Crystal record: Ti2Ag3 (I4/mmm)

This crystal was built from Ti2Cu3 (I4/mmm) by replacing Cu by Ag.

Method
Structure relaxed by r2SCAN in our DFT code. Also run on that structure: PBEsol+SOC (VASP). Relaxed separately: the hybrid HSE06 (our DFT code) and PBEsol (our DFT code).

Computing times, on virtual CPUs of a shared AMD EPYC server
Method | k-points | One run
r2SCAN (our DFT code) | 11×11×11 | 2 min on 1 CPU
r2SCAN (VASP) | 11×11×11 | not given
PBEsol (our DFT code) | 11×11×11 | 70 s on 1 CPU
PBEsol+SOC (VASP) | 11×11×11 | not given
rMS-RPBEl (VASP) | 11×11×11 | not given
r2SCAN (our DFT code, second run) | 11×11×11 | 57 s on 1 CPU
HSEsol (our DFT code) | 9×9×9 | 56 s on 12 CPUs
HSE06 (our DFT code) | 9×9×9 | 44 s on 12 CPUs
PBEsol+DMFT (w2dynamics) | 12×12×12 | not given
One run is the wall time to compute the 5-atom cell from scratch, at fixed geometry with those k-points, plus any analysis of its bands, orbitals and charges, which differs between methods. DMFT's k-points and times are for primitive cells, which can have fewer atoms, and one run covers its bands and all the iterations of its loop.

A machine-learned potential finds that this structure, once disturbed, distorts and gains at least 9 meV per atom. r2SCAN tends to overstate a metal's moments. HSE06 tends to make a metal's bands too wide and its moments too large, so a GGA is often nearer to measurement. The density of states is a broadened average over interpolated bands, and can be 20% or more from the value at the Fermi level itself. The spins were started parallel, and another order may lie lower. The k-mesh alone can make changes of about 3% in the density of states, so its trend here is hardly resolved.

Properties
Property | r2SCAN | HSE06 | PBEsol | PBEsol+SOC
Formation energy (eV/atom) | 0.077 | 0.098 | 0.059 | n/a
Spin moment per atom (μB) | 0.45 | 0.47 | 0.26 | 0.32
Volume per atom (Å³) | 17.18 | 17.41 | 16.61 | n/a
Density of states at E_F (states/eV per atom) | 0.61 | 0.46 | 0.96 | 0.98
Highest phonon at Γ (cm⁻¹) | n/a | 217 | 214 | n/a

It has no band gap in r2SCAN, and the states at the Fermi level are mainly Ti d. It has none in HSEsol or HSE06 either. The force field EAM has no result, as its cell changes shape by over a third as it relaxes. Dynamical mean-field theory (PBEsol+DMFT in w2dynamics; U = 3.7 eV and J = 0.57 eV on Ti d) describes the paramagnet at 600 K. Such results depend on U and J. The paramagnet is a metal whose quasiparticles are damped, so its mass enhancement is rough. It has a mass enhancement of 1.6 and no large unscreened d moment.

Stability
At 0 K, PBEsol finds almost no stiffness against one strain. In r2SCAN it is unstable against its elements.

Structure
data_Ti2Ag3
_symmetry_space_group_name_H-M 'I4/mmm'
_symmetry_Int_Tables_number 139
_cell_length_a 3.399
_cell_length_b 3.399
_cell_length_c 14.866
_cell_angle_alpha 90
_cell_angle_beta 90
_cell_angle_gamma 90
loop_
_atom_site_label
_atom_site_fract_x
_atom_site_fract_y
_atom_site_fract_z
Ti1 0 0 0.4004
Ag1 0 0 0
Ag2 0 0 0.1999